Crystal record: Fe4Zr2Ti2Ge7 (Fmm2)

The starting structure is that of Ni4Ti4Ge7 (I4/mmm), with Ni replaced by Fe, and the Ti on one of its sites replaced by Zr.

Method
VASP relaxed the atoms and the lattice in PBE, with PBE PAW potentials (Ti_pv, Fe_pv, Ge_d, Zr_sv), a 520 eV cutoff, Gaussian smearing of 0.1 eV and 5×5×5 k-points along the computed cell's own vectors. The spins are collinear and spin–orbit coupling is left out, so no moment has an orbital part. An atom's moment is the part within a sphere round it, so the atoms' moments needn't add up to the cell's. In a test, such moments on V to Ni lay typically 0.2 to 0.4 μB from measured ordered moments. In a test, a search of spin orders like the one below ended with antiparallel spins for three in four known antiferromagnets, and with parallel ones for seven in eight ferromagnets.

Computing times, on virtual CPUs of a shared server
Method | k-points | Work | Runs | Total CPU time
PBE (VASP) | 5×5×5 | 1 cell of 30 atoms, relaxed | 7 | 23 h
A total includes any relaxation, mostly from another method's geometry, and further runs for band edges, spin states, other properties or references, whose cells and meshes can differ.

The relaxed crystal lies within 0.1 Å of the higher symmetry I4/mmm. In a test of crystals so near a higher symmetry, about one in twenty had stopped over 1 meV per atom short of its minimum. The PBE formation energy is against the pure elements, each relaxed by the same method, and has no fitted corrections. In a test on known compounds, such values lay typically 0.05 eV per atom from measured enthalpies, and over 0.18 in one case of ten. It doesn't show whether the crystal is stable against other compounds.

Structure
The crystal is orthorhombic (Fmm2). Its 30-atom cell in JSON:
{"lattice_angstrom": [[0.0, 0.0, -5.1009], [6.6326, -6.6326, -2.5505], [-6.6352, -6.6352, 2.5505]], "species": ["Ti", "Ti", "Ti", "Ti", "Fe", "Fe", "Fe", "Fe", "Fe", "Fe", "Fe", "Fe", "Ge", "Ge", "Ge", "Ge", "Ge", "Ge", "Ge", "Ge", "Ge", "Ge", "Ge", "Ge", "Ge", "Ge", "Zr", "Zr", "Zr", "Zr"], "fractional": [[0.694, 0.8058, 0.1937], [0.3056, 0.1943, 0.8056], [0.5002, 0.8058, 0.8063], [0.5, 0.1943, 0.1944], [0.1007, 0.4998, 0.2003], [0.3995, 0.4998, 0.7997], [0.1, 0.8, 0.5], [0.4, 0.2, 0.5], [0.6, 0.8, 0.5], [0.9, 0.2, 0.5], [0.5998, 0.4998, 0.2003], [0.9004, 0.4998, 0.7997], [0.9036, 0.5956, 0.4029], [0.0961, 0.404, 0.5962], [0.5007, 0.5956, 0.5971], [0.4999, 0.404, 0.4038], [0.2554, 0.0002, 0.0], [0.7444, 0.0002, 0.0], [0.7015, 0.0005, 0.4035], [0.298, 0.0005, 0.5965], [0.7022, 0.5956, 0.0], [0.2982, 0.4037, 0.0], [0.711, 0.2891, 0.711], [0.2889, 0.7108, 0.2886], [0.9999, 0.2891, 0.289], [0.0003, 0.7108, 0.7114], [0.8631, 0.9999, 0.7262], [0.1369, 0.9999, 0.2738], [0.8628, 0.2743, 0.0], [0.1367, 0.7266, 0.0]]}

Spin moments in μB, in the same order of atoms:
PBE: −0.05 −0.02 −0.05 −0.02 1.29 1.29 1.41 −1.38 1.41 −1.38 1.29 1.29 −0.04 −0.01 −0.04 −0.01 0.00 0.00 0.00 0.00 −0.03 −0.04 0.00 −0.05 0.00 −0.05 −0.01 −0.01 −0.01 −0.06

Results
Property | Method and value
Net spin moment of the 30-atom cell | PBE gives 4.53 μB
Formation energy | PBE gives −0.493 eV/atom
Volume | PBE gives 14.97 Å³ per atom

In PBE the state given has antiparallel spins that don't cancel, and no gap or one of under 0.1 eV. Its spins started with sizes of 3 μB on Fe. The crystal was first relaxed from a start with parallel spins, and two other patterns of signs were then tried at that geometry. The lower lay 5 meV per atom of Fe below the first state, so it was relaxed in its turn and is the one given. The first had parallel spins, with a net moment of 8.98 μB for this cell. So small a difference leaves the true order open. The relaxation kept the symmetry of the atoms and their starting spins. Any distortions of under 0.02 Å were then averaged out. The crystal started in the space group I4/mmm and ended in Fmm2. That change may belong to this one state at 0 K, and need not be seen in a sample.